Relaxed structures: NiAgAl2

In NiAgAl2, every Ag atom was replaced by Co or Cu. Each began in the structure of NiAgAl2, and the atoms and the lattice relaxed within its symmetry.

NiAgAl2 (R3m), relaxed in LDA (SIESTA):
{"group": "R3m", "cell": {"a": 2.783, "c": 25.077}, "sites": [["Ag", "3a", 0, 0, 0.7541], ["Al", "3a", 0, 0, 0.2412], ["Al", "3a", 0, 0, 0.9995], ["Ni", "3a", 0, 0, 0.5052]]}

NiCoAl2 (R3m), spin-polarized, relaxed in PBE (VASP):
{"group": "R3m", "cell": {"a": 2.724, "c": 24.326}, "sites": [["Al", "3a", 0, 0, 0.0069], ["Al", "3a", 0, 0, 0.2428], ["Co", "3a", 0, 0, 0.7519], ["Ni", "3a", 0, 0, 0.4984]]}

NiCuAl2 (R3m), relaxed in LDA (SIESTA):
{"group": "R3m", "cell": {"a": 2.687, "c": 24.081}, "sites": [["Al", "3a", 0, 0, 0.0049], ["Al", "3a", 0, 0, 0.2416], ["Cu", "3a", 0, 0, 0.7537], ["Ni", "3a", 0, 0, 0.4998]]}

NiCuAl2 (R3m), held on the lattice of NiAgAl2, relaxed in PBE (VASP):
{"group": "R3m", "cell": {"a": 2.853, "c": 25.71}, "sites": [["Al", "3a", 0, 0, 0.7599], ["Al", "3a", 0, 0, 0.995], ["Cu", "3a", 0, 0, 0.2459], ["Ni", "3a", 0, 0, 0.4992]]}
